Co3Cu (P-3m1)

The starting structure is that of Co (P6_3/mmc), with 1/4 of the Co replaced by Cu in one ordered arrangement.

VASP relaxed the cell in PBEsol, with PBE PAW potentials (Co, Cu), a 500 eV cutoff, Gaussian smearing of 0.1 eV. That geometry also served for SCAN (VASP). A copy was also relaxed with the machine-learned potential PET-OMat-S.

Computing times, on virtual CPUs of a shared Intel Xeon server
Method | k-points | One run
PBEsol (VASP) | 18×18×3 | 3.3 min on 8 CPUs
SCAN (VASP) | 18×18×3 | 9.1 min on 12 CPUs
PET-OMat-S | n/a | under 1 s on 1 CPU
One run is the wall time to compute the 8-atom cell from scratch, at fixed geometry with those k-points, plus any analysis of its bands, orbitals and charges, which differs between methods.

The density of states is a broadened average over interpolated bands, and can be 20% or more from the value at the Fermi level itself. The spins were started parallel, and another order may lie lower.

Property | PBEsol | PET-OMat-S | SCAN
Formation energy (eV/atom) | 0.033 | 0.035 | n/a
Spin moment per atom (μB) | 1.16 | n/a | 1.31
Volume per atom (Å³) | 10.58 | 11.05 | n/a
Bulk modulus (GPa) | n/a | 164 | n/a
Density of states at E_F (states/eV per atom) | 0.77 | n/a | 0.56

It has no band gap in PBEsol, and the states at the Fermi level are mainly Co d.

At 0 K, PET-OMat-S finds no imaginary vibration at the zone centre. In PBEsol it is unstable against its elements.

data_Co3Cu
_symmetry_space_group_name_H-M 'P-3m1'
_symmetry_Int_Tables_number 164
_cell_length_a 2.463
_cell_length_b 2.463
_cell_length_c 16.109
_cell_angle_alpha 90
_cell_angle_beta 90
_cell_angle_gamma 120
loop_
_atom_site_label
_atom_site_fract_x
_atom_site_fract_y
_atom_site_fract_z
Co1 0.6667 0.3333 0.1949
Co2 0.3333 0.6667 0.3152
Co3 0.6667 0.3333 0.4392
Cu1 0.3333 0.6667 0.0653